Relaxed structures: Bi16Se11Cl

A second Cl atom was put on Se sites at different distances from the first, in Cl-doped Bi4Se3. All runs used one cell of 28 atoms, in which the atoms and the lattice relaxed.

Bi16Se11Cl (R3m), relaxed in r2SCAN+D3(BJ):
{"group": "R3m", "cell": {"a": 8.623, "c": 40.156}, "sites": [["Bi", "3a", 0, 0, 0.1459], ["Bi", "3a", 0, 0, 0.288], ["Bi", "3a", 0, 0, 0.7123], ["Bi", "3a", 0, 0, 0.855], ["Bi", "9b", 0.0001, 0.5001, 0.8546], ["Bi", "9b", 0.0039, 0.5019, 0.287], ["Bi", "9b", 0.0107, 0.5054, 0.7111], ["Bi", "9b", 0.1672, 0.3343, 0.4793], ["Cl", "3a", 0, 0, 0.4133], ["Se", "3a", 0, 0, 0.0034], ["Se", "3a", 0, 0, 0.5841], ["Se", "9b", 0.0001, 0.5, 0.585], ["Se", "9b", 0.1675, 0.335, 0.3336], ["Se", "9b", 0.1686, 0.3371, 0.7487]]}

Bi16Se11Cl (R3m), relaxed in rVV10:
{"group": "R3m", "cell": {"a": 8.798, "c": 40.081}, "sites": [["Bi", "3a", 0, 0, 0.2136], ["Bi", "3a", 0, 0, 0.3552], ["Bi", "3a", 0, 0, 0.6451], ["Bi", "3a", 0, 0, 0.7874], ["Bi", "9b", 0.0003, 0.5002, 0.3549], ["Bi", "9b", 0.0041, 0.502, 0.786], ["Bi", "9b", 0.0097, 0.5049, 0.2121], ["Bi", "9b", 0.1672, 0.3345, 0.9786], ["Cl", "3a", 0, 0, 0.9153], ["Se", "3a", 0, 0, 0.0819], ["Se", "3a", 0, 0, 0.5037], ["Se", "9b", 0.0002, 0.5001, 0.5005], ["Se", "9b", 0.0006, 0.5003, 0.0831], ["Se", "9b", 0.1676, 0.3351, 0.2508]]}

Bi8Se5Cl (Cm), close pair, relaxed in r2SCAN+D3(BJ):
{"group": "Cm", "cell": {"a": 15.021, "b": 8.72, "c": 14.117, "beta": 110.58}, "sites": [["Bi", "2a", 0.1457, 0, 0.4369], ["Bi", "2a", 0.1463, 0.5, 0.4383], ["Bi", "2a", 0.2049, 0.5, 0.1322], ["Bi", "2a", 0.2159, 0, 0.1403], ["Bi", "2a", 0.2849, 0, 0.8613], ["Bi", "2a", 0.2855, 0.5, 0.8634], ["Bi", "2a", 0.3543, 0, 0.5645], ["Bi", "2a", 0.3548, 0.5, 0.5643], ["Bi", "4b", 0.0387, 0.2518, 0.8569], ["Bi", "4b", 0.105, 0.2493, 0.5646], ["Bi", "4b", 0.3957, 0.2496, 0.4374], ["Bi", "4b", 0.4637, 0.2366, 0.1362], ["Cl", "2a", 0.0014, 0, 0.0011], ["Cl", "2a", 0.4116, 0.5, 0.238], ["Se", "2a", 0.0027, 0.5, 0.0113], ["Se", "2a", 0.0839, 0, 0.753], ["Se", "2a", 0.0865, 0.5, 0.7534], ["Se", "2a", 0.4167, 0, 0.2471], ["Se", "4b", 0.1639, 0.2517, 0.2455], ["Se", "4b", 0.2498, 0.2485, 0.0009], ["Se", "4b", 0.3356, 0.2512, 0.7559]]}

Bi8Se5Cl (Cm), close pair, relaxed in rVV10:
{"group": "Cm", "cell": {"a": 15.31, "b": 8.898, "c": 14.122, "beta": 110.96}, "sites": [["Bi", "2a", 0.1447, 0.5, 0.4349], ["Bi", "2a", 0.1453, 0, 0.4348], ["Bi", "2a", 0.2154, 0.5, 0.139], ["Bi", "2a", 0.2156, 0, 0.1409], ["Bi", "2a", 0.2838, 0, 0.8577], ["Bi", "2a", 0.2936, 0.5, 0.8647], ["Bi", "2a", 0.3543, 0.5, 0.5639], ["Bi", "2a", 0.3548, 0, 0.5653], ["Bi", "4b", 0.036, 0.2381, 0.8614], ["Bi", "4b", 0.1049, 0.2496, 0.5649], ["Bi", "4b", 0.3946, 0.2492, 0.4345], ["Bi", "4b", 0.4622, 0.2517, 0.1445], ["Cl", "2a", 0.0858, 0.5, 0.7561], ["Cl", "2a", 0.4993, 0, 0.9988], ["Se", "2a", 0.0822, 0, 0.7476], ["Se", "2a", 0.416, 0.5, 0.2517], ["Se", "2a", 0.4179, 0, 0.2519], ["Se", "2a", 0.4968, 0.5, 0.9877], ["Se", "4b", 0.1661, 0.2506, 0.2497], ["Se", "4b", 0.2496, 0.2501, 0.9988], ["Se", "4b", 0.3339, 0.2502, 0.7487]]}

Bi8Se5Cl (R3m), middle pair, relaxed in r2SCAN+D3(BJ):
{"group": "R3m", "cell": {"a": 8.647, "c": 40.126}, "sites": [["Bi", "3a", 0, 0, 0.2119], ["Bi", "3a", 0, 0, 0.3553], ["Bi", "3a", 0, 0, 0.6459], ["Bi", "3a", 0, 0, 0.7883], ["Bi", "9b", 0.0007, 0.5004, 0.3547], ["Bi", "9b", 0.0065, 0.5033, 0.7869], ["Bi", "9b", 0.0075, 0.5037, 0.212], ["Bi", "9b", 0.1673, 0.3346, 0.9795], ["Cl", "3a", 0, 0, 0.5013], ["Cl", "3a", 0, 0, 0.912], ["Se", "3a", 0, 0, 0.0839], ["Se", "9b", 0.1668, 0.3337, 0.4186], ["Se", "9b", 0.1681, 0.3362, 0.8339], ["Se", "9b", 0.1703, 0.3405, 0.2482]]}

Bi8Se5Cl (R3m), middle pair, relaxed in rVV10:
{"group": "R3m", "cell": {"a": 8.832, "c": 39.854}, "sites": [["Bi", "3a", 0, 0, 0.1449], ["Bi", "3a", 0, 0, 0.287], ["Bi", "3a", 0, 0, 0.7125], ["Bi", "3a", 0, 0, 0.8548], ["Bi", "9b", 0.0004, 0.5002, 0.8547], ["Bi", "9b", 0.167, 0.3341, 0.4782], ["Bi", "9b", 0.1694, 0.3387, 0.6204], ["Bi", "9b", 0.1694, 0.3389, 0.0473], ["Cl", "3a", 0, 0, 0.5856], ["Cl", "3a", 0, 0, 0.9976], ["Se", "3a", 0, 0, 0.4178], ["Se", "9b", 0.0002, 0.5001, 0.9994], ["Se", "9b", 0.0047, 0.5024, 0.5831], ["Se", "9b", 0.1669, 0.3338, 0.7501]]}

Bi8Se5Cl (R-3m), far pair, relaxed in r2SCAN+D3(BJ):
{"group": "R-3m", "cell": {"a": 8.662, "c": 39.989}, "sites": [["Bi", "6c", 0, 0, 0.2121], ["Bi", "6c", 0, 0, 0.3548], ["Bi", "18h", 0.0011, 0.5005, 0.3543], ["Bi", "18h", 0.0091, 0.5045, 0.2112], ["Cl", "6c", 0, 0, 0.087], ["Se", "3b", 0, 0, 0.5], ["Se", "9d", 0, 0.5, 0.5], ["Se", "18h", 0.0042, 0.5021, 0.0854]]}

Bi8Se5Cl (R-3m), far pair, relaxed in rVV10:
{"group": "R-3m", "cell": {"a": 8.826, "c": 39.926}, "sites": [["Bi", "6c", 0, 0, 0.213], ["Bi", "6c", 0, 0, 0.3554], ["Bi", "18h", 0.0012, 0.5006, 0.3547], ["Bi", "18h", 0.0084, 0.5042, 0.2123], ["Cl", "6c", 0, 0, 0.0848], ["Se", "3b", 0, 0, 0.5], ["Se", "9d", 0, 0.5, 0.5], ["Se", "18h", 0.0026, 0.5013, 0.0832]]}
